Relaxed structures: Mg5ZnO6

In Mg5ZnO6, one Zn atom in 4 was replaced by B, Cd or In. All runs used one cell of 48 atoms, in which the atoms and the lattice relaxed.

Mg5ZnO6 (R32), relaxed in r2SCAN+SOC:
{"group": "R32", "cell": {"a": 6.024, "c": 12.653}, "sites": [["Mg", "6c", 0, 0, 0.3345], ["Mg", "9e", 0, 0.3352, 0.5], ["O", "3b", 0, 0, 0.5], ["O", "6c", 0, 0, 0.1703], ["O", "9d", 0, 0.3338, 0], ["Zn", "3a", 0, 0, 0]]}

B substituting for Zn in Mg5ZnO6 (R32), 1 in 4, relaxed in r2SCAN:
{"group": "R32", "cell": {"a": 11.895, "c": 12.963}, "sites": [["B", "3a", 0, 0, 0], ["Mg", "6c", 0, 0, 0.3432], ["Mg", "9e", 0, 0.3329, 0.5], ["Mg", "9e", 0, 0.8267, 0.5], ["Mg", "18f", 0.0014, 0.8398, 0.822], ["Mg", "18f", 0.0094, 0.5035, 0.6674], ["O", "3b", 0, 0, 0.5], ["O", "6c", 0, 0, 0.1891], ["O", "9d", 0, 0.3334, 0], ["O", "9d", 0, 0.8792, 0], ["O", "9e", 0, 0.5029, 0.5], ["O", "18f", 0.0038, 0.8301, 0.6613], ["O", "18f", 0.0083, 0.5051, 0.8261], ["Zn", "9d", 0, 0.5002, 0]]}

B substituting for Zn in Mg5ZnO6 (R32), 1 in 4, relaxed in PBEsol:
{"group": "R32", "cell": {"a": 11.917, "c": 12.984}, "sites": [["B", "3a", 0, 0, 0], ["Mg", "6c", 0, 0, 0.343], ["Mg", "9e", 0, 0.3326, 0.5], ["Mg", "9e", 0, 0.8266, 0.5], ["Mg", "18f", 0.0011, 0.8396, 0.8224], ["Mg", "18f", 0.0093, 0.5034, 0.667], ["O", "3b", 0, 0, 0.5], ["O", "6c", 0, 0, 0.1885], ["O", "9d", 0, 0.334, 0], ["O", "9d", 0, 0.8791, 0], ["O", "9e", 0, 0.5028, 0.5], ["O", "18f", 0.0032, 0.8297, 0.6615], ["O", "18f", 0.008, 0.505, 0.8256], ["Zn", "9d", 0, 0.5003, 0]]}

B substituting for Zn in Mg5ZnO6 (R32), 1 in 4, relaxed in r2SCAN+SOC:
{"group": "R32", "cell": {"a": 11.893, "c": 12.964}, "sites": [["B", "3a", 0, 0, 0], ["Mg", "6c", 0, 0, 0.3432], ["Mg", "9e", 0, 0.3329, 0.5], ["Mg", "9e", 0, 0.8267, 0.5], ["Mg", "18f", 0.0014, 0.8398, 0.822], ["Mg", "18f", 0.0094, 0.5035, 0.6674], ["O", "3b", 0, 0, 0.5], ["O", "6c", 0, 0, 0.1891], ["O", "9d", 0, 0.3334, 0], ["O", "9d", 0, 0.8792, 0], ["O", "9e", 0, 0.5029, 0.5], ["O", "18f", 0.0038, 0.8301, 0.6613], ["O", "18f", 0.0084, 0.5051, 0.8261], ["Zn", "9d", 0, 0.5002, 0]]}

Cd substituting for Zn in Mg5ZnO6 (R32), 1 in 4, relaxed in r2SCAN:
{"group": "R32", "cell": {"a": 12.113, "c": 12.715}, "sites": [["Cd", "3a", 0, 0, 0], ["Mg", "6c", 0, 0, 0.3355], ["Mg", "9e", 0, 0.3324, 0.5], ["Mg", "9e", 0, 0.8327, 0.5], ["Mg", "18f", 0.0013, 0.8317, 0.1678], ["Mg", "18f", 0.0033, 0.5014, 0.3342], ["O", "3b", 0, 0, 0.5], ["O", "6c", 0, 0, 0.1751], ["O", "9d", 0, 0.3328, 0], ["O", "9d", 0, 0.8198, 0], ["O", "9e", 0, 0.4991, 0.5], ["O", "18f", 0.0008, 0.8343, 0.3337], ["O", "18f", 0.0011, 0.4999, 0.1695], ["Zn", "9d", 0, 0.4995, 0]]}

Cd substituting for Zn in Mg5ZnO6 (R32), 1 in 4, relaxed in PBEsol:
{"group": "R32", "cell": {"a": 12.133, "c": 12.739}, "sites": [["Cd", "3a", 0, 0, 0], ["Mg", "6c", 0, 0, 0.3357], ["Mg", "9e", 0, 0.3322, 0.5], ["Mg", "9e", 0, 0.8324, 0.5], ["Mg", "18f", 0.0016, 0.832, 0.1676], ["Mg", "18f", 0.0033, 0.5014, 0.3344], ["O", "3b", 0, 0, 0.5], ["O", "6c", 0, 0, 0.1752], ["O", "9d", 0, 0.3334, 0], ["O", "9d", 0, 0.8204, 0], ["O", "9e", 0, 0.4991, 0.5], ["O", "18f", 0.0011, 0.4999, 0.1699], ["O", "18f", 0.0013, 0.8343, 0.3337], ["Zn", "9d", 0, 0.4996, 0]]}

Cd substituting for Zn in Mg5ZnO6 (R32), 1 in 4, relaxed in r2SCAN+SOC:
{"group": "R32", "cell": {"a": 12.112, "c": 12.715}, "sites": [["Cd", "3a", 0, 0, 0], ["Mg", "6c", 0, 0, 0.3355], ["Mg", "9e", 0, 0.3324, 0.5], ["Mg", "9e", 0, 0.8327, 0.5], ["Mg", "18f", 0.0013, 0.8317, 0.1678], ["Mg", "18f", 0.0033, 0.5014, 0.3342], ["O", "3b", 0, 0, 0.5], ["O", "6c", 0, 0, 0.1751], ["O", "9d", 0, 0.3328, 0], ["O", "9d", 0, 0.8198, 0], ["O", "9e", 0, 0.4991, 0.5], ["O", "18f", 0.0008, 0.8343, 0.3337], ["O", "18f", 0.0011, 0.4999, 0.1695], ["Zn", "9d", 0, 0.4995, 0]]}

In substituting for Zn in Mg5ZnO6 (R32), 1 in 4, relaxed in r2SCAN:
{"group": "R32", "cell": {"a": 12.142, "c": 12.739}, "sites": [["In", "3a", 0, 0, 0], ["Mg", "6c", 0, 0, 0.3361], ["Mg", "9e", 0, 0.3325, 0.5], ["Mg", "9e", 0, 0.8328, 0.5], ["Mg", "18f", 0.0016, 0.8304, 0.1701], ["Mg", "18f", 0.003, 0.5005, 0.3339], ["O", "3b", 0, 0, 0.5], ["O", "6c", 0, 0, 0.1716], ["O", "9d", 0, 0.333, 0], ["O", "9d", 0, 0.8248, 0], ["O", "9e", 0, 0.4998, 0.5], ["O", "18f", 0.0002, 0.8343, 0.3334], ["O", "18f", 0.0012, 0.5002, 0.17], ["Zn", "9d", 0, 0.4992, 0]]}

In substituting for Zn in Mg5ZnO6 (R32), 1 in 4, relaxed in PBEsol:
{"group": "R32", "cell": {"a": 12.163, "c": 12.767}, "sites": [["In", "3a", 0, 0, 0], ["Mg", "6c", 0, 0, 0.3362], ["Mg", "9e", 0, 0.3323, 0.5], ["Mg", "9e", 0, 0.8326, 0.5], ["Mg", "18f", 0.0018, 0.8306, 0.1701], ["Mg", "18f", 0.0031, 0.5005, 0.3341], ["O", "3b", 0, 0, 0.5], ["O", "6c", 0, 0, 0.1714], ["O", "9d", 0, 0.3335, 0], ["O", "9d", 0, 0.8255, 0], ["O", "9e", 0, 0.4998, 0.5], ["O", "18f", 0.0007, 0.8344, 0.3334], ["O", "18f", 0.0012, 0.5003, 0.1703], ["Zn", "9d", 0, 0.4992, 0]]}

In substituting for Zn in Mg5ZnO6 (R32), 1 in 4, relaxed in r2SCAN+SOC:
{"group": "R32", "cell": {"a": 12.142, "c": 12.739}, "sites": [["In", "3a", 0, 0, 0], ["Mg", "6c", 0, 0, 0.3361], ["Mg", "9e", 0, 0.3325, 0.5], ["Mg", "9e", 0, 0.8328, 0.5], ["Mg", "18f", 0.0016, 0.8304, 0.1701], ["Mg", "18f", 0.003, 0.5005, 0.3339], ["O", "3b", 0, 0, 0.5], ["O", "6c", 0, 0, 0.1717], ["O", "9d", 0, 0.333, 0], ["O", "9d", 0, 0.8248, 0], ["O", "9e", 0, 0.4998, 0.5], ["O", "18f", 0.0002, 0.8343, 0.3334], ["O", "18f", 0.0012, 0.5002, 0.17], ["Zn", "9d", 0, 0.4992, 0]]}
